Relaxed structures: Zr2Ni

One point defect at a time was put into Zr2Ni: Ni vacancy; Zr-on-Ni antisite. The perfect cell has 24 atoms. Its lattice was held, and the atoms relaxed.

Zr2Ni (I4/mcm), relaxed in LDA (VASP):
{"group": "I4/mcm", "cell": {"a": 6.368, "c": 5.092}, "sites": [["Ni", "4a", 0, 0, 0.25], ["Zr", "8h", 0.1629, 0.3371, 0.5]]}

A neutral Ni vacancy in Zr2Ni (I4/mcm), 24-atom cell, relaxed in LDA (VASP):
{"group": "I422", "cell": {"a": 9.005, "c": 10.185}, "sites": [["Ni", "2a", 0, 0, 0], ["Ni", "4c", 0, 0.5, 0], ["Ni", "4d", 0, 0.5, 0.25], ["Ni", "4e", 0, 0, 0.2425], ["Zr", "16k", 0.0856, 0.2478, 0.3749], ["Zr", "16k", 0.0887, 0.2516, 0.8752]]}

A neutral Zr-on-Ni antisite in Zr2Ni (I4/mcm), 24-atom cell, relaxed in LDA (VASP):
{"group": "I422", "cell": {"a": 9.005, "c": 10.185}, "sites": [["Ni", "2a", 0, 0, 0], ["Ni", "4c", 0, 0.5, 0], ["Ni", "4d", 0, 0.5, 0.25], ["Ni", "4e", 0, 0, 0.2412], ["Zr", "2b", 0, 0, 0.5], ["Zr", "16k", 0.0868, 0.2461, 0.8742], ["Zr", "16k", 0.0912, 0.2625, 0.3713]]}
